Relaxed structures: Ag2LiScF6

In Ag2LiScF6 at 6 GPa, every Ag atom was replaced by K, Cu or Tl. Each began in the structure of Ag2LiScF6, and the atoms and the lattice relaxed at 6 GPa within its symmetry.

Ag2LiScF6 (Fm-3m), at 6 GPa, relaxed in LDA (GPAW):
{"group": "Fm-3m", "cell": {"a": 7.585}, "sites": [["Ag", "8c", 0.25, 0.25, 0.25], ["F", "24e", 0, 0, 0.2564], ["Li", "4b", 0, 0, 0.5], ["Sc", "4a", 0, 0, 0]]}

Ag2LiScF6 (Fm-3m), at 6 GPa, relaxed in r2SCAN (GPAW):
{"group": "Fm-3m", "cell": {"a": 7.742}, "sites": [["Ag", "8c", 0.25, 0.25, 0.25], ["F", "24e", 0, 0, 0.2551], ["Li", "4b", 0, 0, 0.5], ["Sc", "4a", 0, 0, 0]]}

K2LiScF6 (Fm-3m), at 6 GPa, relaxed in PBE (VASP):
{"group": "Fm-3m", "cell": {"a": 7.99}, "sites": [["F", "24e", 0, 0, 0.2511], ["K", "8c", 0.25, 0.25, 0.25], ["Li", "4b", 0, 0, 0.5], ["Sc", "4a", 0, 0, 0]]}

K2LiScF6 (Fm-3m), at 6 GPa, relaxed in LDA (GPAW):
{"group": "Fm-3m", "cell": {"a": 7.725}, "sites": [["F", "24e", 0, 0, 0.253], ["K", "8c", 0.25, 0.25, 0.25], ["Li", "4b", 0, 0, 0.5], ["Sc", "4a", 0, 0, 0]]}

K2LiScF6 (Fm-3m), at 6 GPa, relaxed in r2SCAN (GPAW):
{"group": "Fm-3m", "cell": {"a": 7.89}, "sites": [["F", "24e", 0, 0, 0.2517], ["K", "8c", 0.25, 0.25, 0.25], ["Li", "4b", 0, 0, 0.5], ["Sc", "4a", 0, 0, 0]]}

Cu2LiScF6 (Fm-3m), at 6 GPa, relaxed in PBE (VASP):
{"group": "Fm-3m", "cell": {"a": 7.703}, "sites": [["Cu", "8c", 0.25, 0.25, 0.25], ["F", "24e", 0, 0, 0.2569], ["Li", "4b", 0, 0, 0.5], ["Sc", "4a", 0, 0, 0]]}

Cu2LiScF6 (Fm-3m), at 6 GPa, relaxed in LDA (GPAW):
{"group": "Fm-3m", "cell": {"a": 7.462}, "sites": [["Cu", "8c", 0.25, 0.25, 0.25], ["F", "24e", 0, 0, 0.2582], ["Li", "4b", 0, 0, 0.5], ["Sc", "4a", 0, 0, 0]]}

Cu2LiScF6 (Fm-3m), at 6 GPa, relaxed in r2SCAN (GPAW):
{"group": "Fm-3m", "cell": {"a": 7.612}, "sites": [["Cu", "8c", 0.25, 0.25, 0.25], ["F", "24e", 0, 0, 0.257], ["Li", "4b", 0, 0, 0.5], ["Sc", "4a", 0, 0, 0]]}

Tl2LiScF6 (Fm-3m), at 6 GPa, relaxed in PBE (VASP):
{"group": "Fm-3m", "cell": {"a": 8.19}, "sites": [["F", "24e", 0, 0, 0.248], ["Li", "4b", 0, 0, 0.5], ["Sc", "4a", 0, 0, 0], ["Tl", "8c", 0.25, 0.25, 0.25]]}

Tl2LiScF6 (Fm-3m), at 6 GPa, relaxed in LDA (GPAW):
{"group": "Fm-3m", "cell": {"a": 7.919}, "sites": [["F", "24e", 0, 0, 0.2502], ["Li", "4b", 0, 0, 0.5], ["Sc", "4a", 0, 0, 0], ["Tl", "8c", 0.25, 0.25, 0.25]]}

Tl2LiScF6 (Fm-3m), at 6 GPa, relaxed in r2SCAN (GPAW):
{"group": "Fm-3m", "cell": {"a": 8.092}, "sites": [["F", "24e", 0, 0, 0.2485], ["Li", "4b", 0, 0, 0.5], ["Sc", "4a", 0, 0, 0], ["Tl", "8c", 0.25, 0.25, 0.25]]}
